Relaxed structures: TiAsS4

In TiAsS4, every S atom was replaced by Se or Te. Each began in the structure of TiAsS4, and the atoms and the lattice relaxed within its symmetry.

TiAsS4 (P2/m), relaxed in rev-vdW-DF2 (VASP):
{"group": "P2/m", "cell": {"a": 5.596, "b": 3.418, "c": 6.155, "beta": 90.37}, "sites": [["As", "1f", 0, 0.5, 0.5], ["S", "2m", 0.2516, 0, 0.323], ["S", "2n", 0.2485, 0.5, 0.8348], ["Ti", "1a", 0, 0, 0]]}

TiAsS4 (P2/m), relaxed in BEEF-vdW (VASP):
{"group": "P2/m", "cell": {"a": 6.152, "b": 3.46, "c": 6.221, "beta": 90.68}, "sites": [["As", "1e", 0.5, 0.5, 0], ["S", "2m", 0.3272, 0, 0.226], ["S", "2n", 0.1656, 0.5, 0.7773], ["Ti", "1a", 0, 0, 0]]}

TiAsSe4 (P2/m), relaxed in rev-vdW-DF2 (VASP):
{"group": "P2/m", "cell": {"a": 5.877, "b": 3.523, "c": 6.56, "beta": 90.94}, "sites": [["As", "1f", 0, 0.5, 0.5], ["Se", "2m", 0.2596, 0, 0.3168], ["Se", "2n", 0.2567, 0.5, 0.8384], ["Ti", "1a", 0, 0, 0]]}

TiAsTe4 (P2/m), relaxed in rev-vdW-DF2 (VASP):
{"group": "P2/m", "cell": {"a": 6.241, "b": 3.769, "c": 7.178, "beta": 91.14}, "sites": [["As", "1f", 0, 0.5, 0.5], ["Te", "2m", 0.2656, 0, 0.3116], ["Te", "2n", 0.2612, 0.5, 0.835], ["Ti", "1a", 0, 0, 0]]}

TiAsTe4 (P2/m), relaxed in BEEF-vdW (VASP):
{"group": "P2/m", "cell": {"a": 6.554, "b": 3.809, "c": 7.237, "beta": 90.9}, "sites": [["As", "1f", 0, 0.5, 0.5], ["Te", "2m", 0.2539, 0, 0.3113], ["Te", "2n", 0.2498, 0.5, 0.8346], ["Ti", "1a", 0, 0, 0]]}

TiAsSe4 (P2/m), held on the lattice of TiAsS4, relaxed in r2SCAN+D3(BJ) (VASP):
{"group": "P2/m", "cell": {"a": 5.73, "b": 3.409, "c": 6.087, "beta": 90.56}, "sites": [["As", "1f", 0, 0.5, 0.5], ["Se", "2m", 0.2686, 0, 0.3244], ["Se", "2n", 0.2688, 0.5, 0.8377], ["Ti", "1a", 0, 0, 0]]}

TiAsSe4 (P2/m), held on the lattice of TiAsS4, relaxed in rev-vdW-DF2 (VASP):
{"group": "P2/m", "cell": {"a": 5.596, "b": 3.418, "c": 6.155, "beta": 90.37}, "sites": [["As", "1f", 0, 0.5, 0.5], ["Se", "2m", 0.2782, 0, 0.3193], ["Se", "2n", 0.2767, 0.5, 0.8392], ["Ti", "1a", 0, 0, 0]]}
